Relaxed structures: Hf4Mn2Ir4NiPtAl4

In Hf4Mn2Ir4NiPtAl4, every Hf atom was replaced by Ti, Zr or Nb. Each began in the structure of Hf4Mn2Ir4NiPtAl4, and the atoms and the lattice relaxed within its symmetry.

Ti4Mn2Ir4NiPtAl4 (I-42m), relaxed in PBEsol:
{"group": "I-42m", "cell": {"a": 5.939, "c": 12.211}, "sites": [["Al", "8i", 0.2448, 0.2448, 0.3734], ["Ir", "4c", 0, 0.5, 0], ["Ir", "4e", 0, 0, 0.2466], ["Mn", "4d", 0, 0.5, 0.25], ["Ni", "2b", 0, 0, 0.5], ["Pt", "2a", 0, 0, 0], ["Ti", "8i", 0.2441, 0.2441, 0.6312]]}

Zr4Mn2Ir4NiPtAl4 (I-42m), relaxed in PBEsol:
{"group": "I-42m", "cell": {"a": 6.186, "c": 12.561}, "sites": [["Al", "8i", 0.2477, 0.2477, 0.3714], ["Ir", "4c", 0, 0.5, 0], ["Ir", "4e", 0, 0, 0.2466], ["Mn", "4d", 0, 0.5, 0.25], ["Ni", "2b", 0, 0, 0.5], ["Pt", "2a", 0, 0, 0], ["Zr", "8i", 0.2441, 0.2441, 0.6277]]}

Nb4Mn2Ir4NiPtAl4 (I-42m), relaxed in PBEsol:
{"group": "I-42m", "cell": {"a": 5.745, "c": 13.864}, "sites": [["Al", "8i", 0.2483, 0.2483, 0.3739], ["Ir", "4c", 0, 0.5, 0], ["Ir", "4e", 0, 0, 0.2491], ["Mn", "4d", 0, 0.5, 0.25], ["Nb", "8i", 0.2465, 0.2465, 0.6322], ["Ni", "2b", 0, 0, 0.5], ["Pt", "2a", 0, 0, 0]]}

Ti4Mn2Ir4NiPtAl4 (I-42m), held on the lattice of Hf4Mn2Ir4NiPtAl4, relaxed in r2SCAN:
{"group": "I-42m", "cell": {"a": 6.184, "c": 12.561}, "sites": [["Al", "8i", 0.2463, 0.2463, 0.3732], ["Ir", "4c", 0, 0.5, 0], ["Ir", "4e", 0, 0, 0.2486], ["Mn", "4d", 0, 0.5, 0.25], ["Ni", "2b", 0, 0, 0.5], ["Pt", "2a", 0, 0, 0], ["Ti", "8i", 0.2458, 0.2458, 0.6314]]}

Ti4Mn2Ir4NiPtAl4 (I-42m), held on the lattice of Hf4Mn2Ir4NiPtAl4, relaxed in PBEsol:
{"group": "I-42m", "cell": {"a": 6.158, "c": 12.504}, "sites": [["Al", "8i", 0.2458, 0.2458, 0.374], ["Ir", "4c", 0, 0.5, 0], ["Ir", "4e", 0, 0, 0.2481], ["Mn", "4d", 0, 0.5, 0.25], ["Ni", "2b", 0, 0, 0.5], ["Pt", "2a", 0, 0, 0], ["Ti", "8i", 0.2456, 0.2456, 0.6315]]}
